Fe4TeSe3S4 (Cm)

This crystal was built from FeSeS (P2/m) by replacing 25% of the Se by Te in an ordered pattern.

Method
VASP relaxed the cell in r2SCAN, with PBE PAW potentials (S, Fe, Se, Te), a 450 eV cutoff, Gaussian smearing of 0.1 eV. That geometry also served for the hybrid HSE06 (VASP). A copy was also relaxed with PBEsol (GPAW).

Computing times, on virtual CPUs of a shared Intel Xeon server
Method | k-points | One run
r2SCAN (VASP) | 7×7×7 | not given
PBEsol (GPAW) | 7×7×7 | 3.8 min on 8 CPUs
mBEEF (VASP) | 7×7×7 | not given
HSE06 (VASP) | 4×4×4 | not given
PBEsol+DMFT (w2dynamics) | 6×6×6 | not given
One run is the wall time to compute the 12-atom cell from scratch, at fixed geometry with those k-points, plus any analysis of its bands, orbitals and charges, which differs between methods. DMFT's k-points and times are for primitive cells, which can have fewer atoms, and one run covers its bands and all the iterations of its loop.

The HSE06 k-mesh misses a band edge, which was reached by a step of 0.08 eV along the r2SCAN bands. The properties listed below are for a state with no moment on Fe. Spin-orbit coupling is left out of the properties listed below, though the crystal holds Te. The formation energy's elemental references include the S8 molecule.

Properties
Property | Method and value
Band gap (eV) | r2SCAN gives 0.38, HSE06 gives 0.83, PBEsol gives 0.20
Formation energy (eV/atom) | r2SCAN gives −0.293, PBEsol gives −0.480
Volume per atom (Å³) | r2SCAN gives 15.71, PBEsol gives 15.26
Harmonic-mean hole mass (m_e) | r2SCAN gives 0.66

In r2SCAN the gap is indirect; the valence edge is mainly Fe d and Se p; the conduction edge is mainly S p and Fe d. Dynamical mean-field theory (PBEsol+DMFT in w2dynamics; U = 6.6 eV and J = 0.82 eV on Fe d; a static U of 3 eV on S p and 3 eV on Se p and 2 eV on Te p) describes the paramagnet at 600 K. Such results depend on U and J, and a gap is typically 0.6 eV off. The paramagnet is an insulator, whose states are 87% Fe d just below the gap and 56% just above. It has a gap of about 0.3 eV and no large unscreened d moment.

Stability
At 0 K, the machine-learned potential PET-OMat-S finds no imaginary vibration at the zone centre. Its r2SCAN energy of mixing from FeSeS and FeTeS in the P2/m structure is +16 meV/atom.

Structure
The crystal is monoclinic, Cm (No. 8), with a = 9.450 Å, b = 7.052 Å, c = 7.161 Å, β = 127.8°. Its sites are S 4b (0.427, 0.250, 0.134), 4b (0.075, 0.252, 0.868); Fe 2a (0.997, 0, 0.995), 2a (0.510, 0, 0.012), 4b (0.496, 0.245, 0.497); Te 2a (0.211, 0, 0.637); Se 2a (0.706, 0, 0.631), 2a (0.794, 0, 0.372), 2a (0.288, 0, 0.354).